Relaxed structures: Cs2NaBiF6

One point defect at a time was put into Cs2NaBiF6: F vacancy; Cs vacancy; H interstitial. The perfect cell has 30 atoms. Its lattice was held, and the atoms relaxed.

Cs2NaBiF6 (Fm-3m), relaxed in r2SCAN (VASP):
{"group": "Fm-3m", "cell": {"a": 9.144}, "sites": [["Bi", "4b", 0, 0, 0.5], ["Cs", "8c", 0.25, 0.25, 0.25], ["F", "24e", 0, 0, 0.2518], ["Na", "4a", 0, 0, 0]]}

A neutral F vacancy in Cs2NaBiF6 (Fm-3m), 30-atom cell, spin-polarized, relaxed in r2SCAN (VASP):
29
Lattice="0 -4.5721 -4.5721 0 -4.5721 4.5721 -13.7163 0 4.5721" pbc="T T T"
F -4.496 -4.572 -2.312
F -4.496 -6.884 0
Bi -9.263 -4.572 0
F -6.77 -4.572 0
Na -4.562 -4.572 0
F -2.249 -4.572 0
F -4.496 -2.26 0
Cs -11.373 -6.858 2.286
Cs -6.912 -6.858 2.286
Cs -2.323 -6.858 2.286
F -13.625 -4.572 2.287
F -9.233 -4.572 2.287
F -4.496 -4.572 2.312
Cs -11.373 -2.286 2.286
Cs -6.912 -2.286 2.286
Cs -2.323 -2.286 2.286
F -13.625 -6.857 4.572
F -9.233 -6.857 4.572
Bi -13.694 -4.572 4.572
F -11.458 -4.572 4.572
Na -9.161 -4.572 4.572
F -6.888 -4.572 4.572
Bi -4.609 -4.572 4.572
F -2.34 -4.572 4.572
Na -0.14 -4.572 4.572
F -13.625 -2.287 4.572
F -9.233 -2.287 4.572
F -13.625 -4.572 6.857
F -9.233 -4.572 6.857

A neutral F vacancy in Cs2NaBiF6 (Fm-3m), 30-atom cell, spin-polarized, relaxed in PBEsol (GPAW):
29
Lattice="0 -4.573 -4.573 0 -4.573 4.573 -13.7191 0 4.573" pbc="T T T"
F -4.501 -4.573 -2.321
F -4.501 -6.894 0
Bi -9.268 -4.573 0
F -6.816 -4.573 0
Na -4.579 -4.573 0
F -2.242 -4.573 0
F -4.501 -2.252 0
Cs -11.378 -6.86 2.287
Cs -6.923 -6.86 2.287
Cs -2.329 -6.86 2.287
F -13.615 -4.573 2.3
F -9.238 -4.573 2.274
F -4.501 -4.573 2.321
Cs -11.378 -2.287 2.287
Cs -6.923 -2.287 2.287
Cs -2.329 -2.287 2.287
F -9.238 -6.872 4.573
F -13.615 -6.846 4.573
Bi -13.694 -4.573 4.573
F -11.468 -4.573 4.573
Na -9.169 -4.573 4.573
F -6.868 -4.573 4.573
Bi -4.598 -4.573 4.573
F -2.335 -4.573 4.573
Na -0.104 -4.573 4.573
F -13.615 -2.3 4.573
F -9.238 -2.274 4.573
F -13.615 -4.573 6.846
F -9.238 -4.573 6.872

A neutral Cs vacancy in Cs2NaBiF6 (Fm-3m), 30-atom cell, spin-polarized, relaxed in r2SCAN (VASP):
{"group": "I-4m2", "cell": {"a": 6.466, "c": 27.433}, "sites": [["Bi", "2a", 0, 0, 0], ["Bi", "4e", 0, 0, 0.3307], ["Cs", "2c", 0, 0.5, 0.25], ["Cs", "4f", 0, 0.5, 0.0822], ["Cs", "4f", 0, 0.5, 0.5851], ["F", "4e", 0, 0, 0.0828], ["F", "4e", 0, 0, 0.2506], ["F", "4e", 0, 0, 0.4124], ["F", "8g", 0.2486, 0.2486, 0], ["F", "16j", 0.2335, 0.2504, 0.3367], ["Na", "2b", 0, 0, 0.5], ["Na", "4e", 0, 0, 0.1678]]}

A neutral Cs vacancy in Cs2NaBiF6 (Fm-3m), 30-atom cell, spin-polarized, relaxed in PBEsol (GPAW):
{"group": "I-4m2", "cell": {"a": 6.467, "c": 27.438}, "sites": [["Bi", "2a", 0, 0, 0], ["Bi", "4e", 0, 0, 0.3314], ["Cs", "2c", 0, 0.5, 0.25], ["Cs", "4f", 0, 0.5, 0.0822], ["Cs", "4f", 0, 0.5, 0.5851], ["F", "4e", 0, 0, 0.0823], ["F", "4e", 0, 0, 0.2515], ["F", "4e", 0, 0, 0.4126], ["F", "8g", 0.2471, 0.2471, 0], ["F", "16j", 0.2321, 0.2497, 0.3376], ["Na", "2b", 0, 0, 0.5], ["Na", "4e", 0, 0, 0.168]]}

A neutral H interstitial in Cs2NaBiF6 (Fm-3m), 30-atom cell, spin-polarized, relaxed in r2SCAN (VASP):
31
Lattice="0 -4.5721 -4.5721 0 -4.5721 4.5721 -13.7163 0 4.5721" pbc="T T T"
F -3.558 -4.572 -1.668
H -2.905 -4.572 -0.864
F -6.891 -4.572 -0.272
Bi -9.127 -4.572 -0.055
F -4.484 -6.832 0.04
F -11.375 -4.572 -0.028
F -4.484 -2.312 0.04
Na -13.617 -4.572 0.068
Na -4.804 -4.572 0.169
F -2.227 -4.572 0.186
F -9.111 -4.572 2.231
Cs -11.306 -6.851 2.267
Cs -6.815 -6.827 2.253
Cs -2.179 -6.65 2.33
F -4.959 -4.572 2.254
Cs -2.179 -2.494 2.33
Cs -11.306 -2.293 2.267
Cs -6.815 -2.317 2.253
F -13.482 -4.572 2.351
F -6.766 -4.572 4.441
F -9.122 -6.872 4.526
Na -9.021 -4.572 4.527
F -9.122 -2.272 4.526
F -13.54 -6.825 4.567
Bi -13.51 -4.572 4.578
F -11.342 -4.572 4.574
F -13.54 -2.319 4.567
Bi -4.474 -4.572 4.662
F -2.111 -4.572 4.921
F -9.183 -4.572 6.831
F -13.537 -4.572 6.855

A neutral H interstitial in Cs2NaBiF6 (Fm-3m), 30-atom cell, spin-polarized, relaxed in PBEsol (GPAW):
31
Lattice="0 -4.573 -4.573 0 -4.573 4.573 -13.7191 0 4.573" pbc="T T T"
F -3.465 -4.573 -1.661
H -2.841 -4.573 -0.807
F -6.9 -4.573 -0.362
Bi -9.127 -4.573 -0.051
F -4.498 -6.851 0.05
F -11.358 -4.573 -0.041
F -4.498 -2.295 0.05
Na -13.617 -4.573 0.05
Na -4.811 -4.573 0.154
F -2.226 -4.573 0.26
F -9.105 -4.573 2.232
Cs -11.306 -6.854 2.264
Cs -6.824 -6.821 2.262
Cs -2.194 -6.645 2.332
F -13.456 -4.573 2.344
F -5.008 -4.573 2.263
Cs -2.194 -2.501 2.332
Cs -11.306 -2.292 2.264
Cs -6.824 -2.325 2.262
F -9.135 -6.884 4.526
Na -9.016 -4.573 4.546
F -6.759 -4.573 4.502
F -9.135 -2.262 4.526
F -13.541 -6.815 4.559
Bi -13.512 -4.573 4.565
F -11.358 -4.573 4.586
F -13.541 -2.331 4.559
Bi -4.483 -4.573 4.662
F -2.137 -4.573 4.835
F -13.533 -4.573 6.825
F -9.236 -4.573 6.854
